Tetragonal YAg2B2C from first principles

YAg2B2C was modelled from YNi2B2C (I4/mmm) by replacing Ni by Ag.

How was it computed?
The geometry is from PBEsol (VASP, 520 eV cutoff) under symmetry constraints. Values from the machine-learned potential PET-OMat-S follow a separate relaxation.

Computing times, on virtual CPUs of a shared server
Method | k-points | One run
PBEsol (VASP) | 10×10×10 | 2.1 min on 1 CPU
LAK (VASP) | 10×10×10 | 6.3 min on 2 CPUs
PET-OMat-S | n/a | under 1 s on 1 CPU
One run is the wall time to compute the 6-atom cell from scratch, at fixed geometry with those k-points, plus any analysis of its bands, orbitals and charges, which differs between methods.

The formation energy's elemental references include diamond-cubic C. The plasma energy is the unscreened one, from the bands' slopes on the Fermi surface, which was sampled on a fine grid of its own, and not on the k-mesh. It is not the plasmon's energy, which is shifted by transitions between bands. Among metals that have been measured, Drude fits to optical data mostly come within 10% of such values for simple and noble metals. They are up to about 40% lower for transition metals and their compounds, and lower still for strongly correlated ones. The mean over directions is a root mean square. The product ρλ of resistivity and mean free path follows from the Fermi surface alone, which was sampled on a fine grid of its own, and not on the k-mesh. It assumes one mean free path λ for all electrons, and gives neither ρ nor λ by itself. The smaller it is, the less resistivity a thin film's or wire's surfaces add. As a guide to real films it is rough: among metals that have been measured, fits to resistivity against thickness match it for some, and are larger for most, at times tenfold. The mean over directions is a harmonic one.

Where are the atoms?
The crystal is tetragonal (I4/mmm). Its primitive cell in POSCAR format:
YAg2B2C
1.0
-3.732 0 0
0 3.732 0
1.866 -1.866 -5.7462
B C Ag Y
2 1 2 1
Direct
0.8741 0.8741 0.7482
0.1259 0.1259 0.2518
0 0 0
0.75 0.25 0.5
0.25 0.75 0.5
0.5 0.5 0

What is known of its stability?
At 0 K, PBEsol finds no imaginary vibration at the zone centre.

What does the calculation predict?
Property | Method and value
Formation energy (eV/atom) | PBEsol gives −0.109, PET-OMat-S gives −0.063
Volume per atom (Å³) | PBEsol gives 13.34, PET-OMat-S gives 13.82
Drude plasma energy (mean over directions), in eV | PBEsol gives 4.96
Resistivity times mean free path, ρλ (mean over directions), in 10⁻¹⁶ Ω m² | PBEsol gives 14.6

It has no band gap in PBEsol.